Relaxed structures: GaAsO4

Biaxial strain was applied to GaAsO4 in the (0001) plane. Positive strain is tensile. The atoms and the rest of the lattice relaxed, so that the only stress is the imposed one.

GaAsO4 (P3121), -2% biaxial strain in the (0001) plane, relaxed in PBE (VASP):
{"group": "P3_121", "cell": {"a": 5.012, "c": 11.779}, "sites": [["As", "3b", 0, 0.4504, "1/6"], ["Ga", "3a", 0, 0.4532, "2/3"], ["O", "6c", 0.0764, 0.6828, 0.2836], ["O", "6c", 0.096, 0.7008, 0.7952]]}

GaAsO4 (P3121), -1% biaxial strain in the (0001) plane, relaxed in PBE (VASP):
{"group": "P3_121", "cell": {"a": 5.063, "c": 11.719}, "sites": [["As", "3b", 0, 0.4523, "1/6"], ["Ga", "3a", 0, 0.454, "2/3"], ["O", "6c", 0.0807, 0.6855, 0.2835], ["O", "6c", 0.1016, 0.7041, 0.7946]]}

GaAsO4 (P3121), +1% biaxial strain in the (0001) plane, relaxed in PBE (VASP):
{"group": "P3_121", "cell": {"a": 5.166, "c": 11.595}, "sites": [["As", "3b", 0, 0.4559, "1/6"], ["Ga", "3a", 0, 0.4559, "2/3"], ["O", "6c", 0.0893, 0.6911, 0.2832], ["O", "6c", 0.1124, 0.711, 0.7933]]}

GaAsO4 (P3121), +2% biaxial strain in the (0001) plane, relaxed in PBE (VASP):
{"group": "P3_121", "cell": {"a": 5.217, "c": 11.532}, "sites": [["As", "3b", 0, 0.4579, "1/6"], ["Ga", "3a", 0, 0.4569, "2/3"], ["O", "6c", 0.0935, 0.694, 0.2831], ["O", "6c", 0.1178, 0.7146, 0.7924]]}

GaAsO4 (P3121), +2% biaxial strain in the (0001) plane, other dimensions held, relaxed in PBE (VASP):
{"group": "P3_121", "cell": {"a": 5.217, "c": 11.658}, "sites": [["As", "3b", 0, 0.4594, "1/6"], ["Ga", "3a", 0, 0.4589, "2/3"], ["O", "6c", 0.0959, 0.6959, 0.2818], ["O", "6c", 0.1199, 0.7154, 0.7917]]}
